Relaxed structures: Si2GeO6

Biaxial strain was applied to Si2GeO6 in the (001) plane. Positive strain is tensile. Indices refer to the conventional cell of the ordered crystal (C2). On the hexagonal axes of the simpler crystal in which Ge and Si aren't told apart, (001) is of the type {0001}. The atoms and the rest of the lattice relaxed, so that the only stress is the imposed one.

Si2GeO6 (C2), -3% biaxial strain in the (001) plane, relaxed in PBEsol (GPAW):
{"group": "C2", "cell": {"a": 8.396, "b": 4.774, "c": 5.585, "beta": 90.37}, "sites": [["Ge", "2a", 0, 0.5433, 0], ["O", "4c", 0.0522, 0.3354, 0.7523], ["O", "4c", 0.1533, 0.7611, 0.1067], ["O", "4c", 0.2079, 0.9049, 0.5683], ["Si", "4c", 0.2265, 0.227, 0.6621]]}

Si2GeO6 (C2), -3% biaxial strain in the (001) plane, other dimensions held, relaxed in PBEsol (GPAW):
{"group": "C2", "cell": {"a": 8.396, "b": 4.774, "c": 5.522, "beta": 90.63}, "sites": [["Ge", "2a", 0, 0.5445, 0], ["O", "4c", 0.0508, 0.3352, 0.7502], ["O", "4c", 0.1543, 0.7629, 0.1038], ["O", "4c", 0.2078, 0.9032, 0.5702], ["Si", "4c", 0.2254, 0.2264, 0.6621]]}
